Computed properties of Mg2Ge2Se2STe3 (Cm)

Mg2Ge2Se2STe3 was built from Mg2Ge2Se3Te3 (Cm; itself made from Sb2Te3 by substitution) by replacing 33.3% of the Se by S in an ordered pattern.

Method
r2SCAN: meta-GGA DFT (VASP), gave the structure
HSE03: hybrid DFT (VASP), at the r2SCAN geometry
PBEsol: plane-wave DFT (VASP), relaxed for itself
MACE-MPA-0: machine-learned potential, relaxed for itself

Computing times, on virtual CPUs of a shared Intel Xeon server
Method | k-points | One run
r2SCAN (VASP) | 7×4×7 | not given
r2SCAN (GPAW) | 7×4×7 | 9.1 min on 8 CPUs
PBEsol (VASP) | 7×4×7 | not given
r2SCAN+rVV10 (VASP) | 7×4×7 | not given
HSE03 (VASP) | 4×2×4 | not given
MACE-MPA-0 | n/a | under 1 s on 1 CPU
One run is the wall time to compute the 10-atom cell from scratch, at fixed geometry with those k-points, plus any analysis of its bands, orbitals and charges, which differs between methods.

A machine-learned potential finds that this structure, once disturbed, distorts and gains at least 12 meV per atom. Spin-orbit coupling is left out of the properties listed below, though the crystal holds Te. The formation energy's elemental references include the S8 molecule.

Properties
Method | Band gap (eV) | Formation energy (eV/atom) | Volume per atom (Å³)
r2SCAN | 0.34 | −0.441 | 26.26
HSE03 | 0.50 | n/a | n/a
PBEsol | 0.09 | −0.394 | 25.30
MACE-MPA-0 | n/a | −0.422 | 26.63

In r2SCAN the gap is indirect.

Stability
At 0 K, MACE-MPA-0 finds it unstable, with imaginary vibration at the zone centre (down to 57i cm⁻¹).

Structure
The crystal is monoclinic (Cm). Its primitive cell in fractional coordinates:
a, b, c = 4.139, 7.154, 9.153 Å; α, β, γ = 84.19°, 103.07°, 90°
Mg 0.6007 0.1407 0.2013
Mg 0.1014 0.6307 0.2028
Ge 0.8838 0.3701 0.7675
Ge 0.4211 0.8659 0.8423
S 0.1565 0.2901 0.313
Se 0.0187 0.9732 0.0374
Se 0.8347 0.7184 0.6694
Te 0.2965 0.2275 0.593
Te 0.6888 0.7783 0.3775
Te 0.4979 0.5051 0.9958